Monoclinic La3YGePTe2 from first principles

La3YGePTe2 was derived from La4GePTe2 (P2/m) by replacing 25% of the La by Y in an ordered pattern.

Structure relaxed by r2SCAN in a DFT program. Relaxed separately: PBEsol and the machine-learned potential PET-OMat-S.

Computing times, on virtual CPUs of a shared Intel Xeon server
Method | k-points | One run
r2SCAN | 5×8×5 | 4.5 min on 1 CPU
PBEsol | 5×8×5 | 2.5 min on 1 CPU
PET-OMat-S | n/a | under 1 s on 1 CPU
One run is the wall time to compute the 8-atom cell from scratch, at fixed geometry with those k-points, plus any analysis of its bands, orbitals and charges, which differs between methods.

The formation energy's elemental references include orthorhombic P. The density of states is a broadened average over interpolated bands, and can be 20% or more from the value at the Fermi level itself.

{"space_group": "Pm (No. 6)", "abc_angstrom": [7.577, 4.388, 7.79], "angles": [90, 108.84, 90], "sites": [["P", "1b", 0.4916, 0.5, 0.9902], ["Ge", "1a", 0.0029, 0, 0.9958], ["Te", "1b", 0.0118, 0.5, 0.51], ["Te", "1a", 0.4929, 0, 0.505], ["Y", "1a", 0.2622, 0, 0.7862], ["La", "1a", 0.7387, 0, 0.2186], ["La", "1b", 0.2429, 0.5, 0.2208], ["La", "1b", 0.7569, 0.5, 0.7734]]}

At 0 K, r2SCAN finds no imaginary vibration at the zone centre. Its r2SCAN energy of mixing from La4GePTe2 and Y4GePTe2 in the P2/m structure is +19 meV/atom.

Property | r2SCAN | PBEsol | PET-OMat-S
Formation energy (eV/atom) | −1.678 | −1.447 | −1.456
Volume per atom (Å³) | 30.64 | 29.23 | 30.47
Bulk modulus (GPa) | n/a | n/a | 59
Density of states within 0.4 eV of E_F (states/eV per atom) | 0.32 | 0.33 | n/a

It has no band gap in r2SCAN, and the states at the Fermi level are mainly La d and Y d.